Relaxed structures: Mg

The outermost plane of Mg on both faces of a (10-11) film of Mg was replaced by Li, Zn or Cd. The film has 12 atoms in its cell. They relaxed, at the in-plane lattice that an earlier step gave it.

A (10-11) film of Mg, about 11 Å thick, relaxed in PBE (Quantum ESPRESSO):
12
Lattice="3.1836 0 0 -1.5918 7.8864 0 0 0 22.4305" pbc="T T F"
Mg 1.592 5.593 6.628
Mg 1.592 0.372 7.072
Mg 0 3.056 7.562
Mg 0 5.882 9.354
Mg 0 0.681 9.833
Mg 1.592 3.36 10.333
Mg 1.592 6.133 12.098
Mg 1.592 0.925 12.597
Mg 0 3.61 13.076
Mg 0 6.437 14.869
Mg 0 1.235 15.358
Mg 1.592 3.899 15.803

A (10-11) film of Mg, about 11 Å thick, with Li for the outermost Mg, relaxed in PBE (Quantum ESPRESSO):
12
Lattice="3.1836 0 0 -1.5918 7.8864 0 0 0 22.1571" pbc="T T F"
Li 1.592 5.602 6.509
Mg 1.592 0.361 6.918
Mg 0 3.04 7.493
Mg 0 5.842 9.067
Mg 0 0.66 9.686
Mg 1.592 3.343 10.292
Mg 1.592 6.15 11.865
Mg 1.592 0.947 12.471
Mg 0 3.651 13.09
Mg 0 6.453 14.664
Mg 0 1.246 15.239
Li 1.592 3.891 15.648

A (10-11) film of Mg, about 11 Å thick, with Zn for the outermost Mg, relaxed in PBE (Quantum ESPRESSO):
12
Lattice="3.1836 0 0 -1.5918 7.8864 0 0 0 22.1571" pbc="T T F"
Mg 0 7.366 7.037
Mg 0 2.391 7.081
Zn 1.592 4.863 7.365
Mg 0 0.425 9.711
Mg 0 5.671 9.72
Mg 1.592 3.045 9.775
Mg 1.592 1.182 12.446
Mg 0 3.822 12.437
Mg 1.592 6.448 12.382
Zn 1.592 4.63 14.792
Mg 0 2.127 15.12
Mg 0 7.101 15.076

A (10-11) film of Mg, about 11 Å thick, with Cd for the outermost Mg, relaxed in PBE (Quantum ESPRESSO):
12
Lattice="3.1836 0 0 -1.5918 7.8864 0 0 0 22.1571" pbc="T T F"
Cd 1.592 5.567 6.625
Mg 1.592 0.297 6.914
Mg 0 3.051 7.354
Mg 0 5.906 9.271
Mg 0 0.694 9.682
Mg 1.592 3.363 10.163
Mg 1.592 6.13 11.994
Mg 1.592 0.913 12.475
Mg 0 3.587 12.886
Mg 0 6.442 14.803
Mg 0 1.309 15.243
Cd 1.592 3.926 15.532
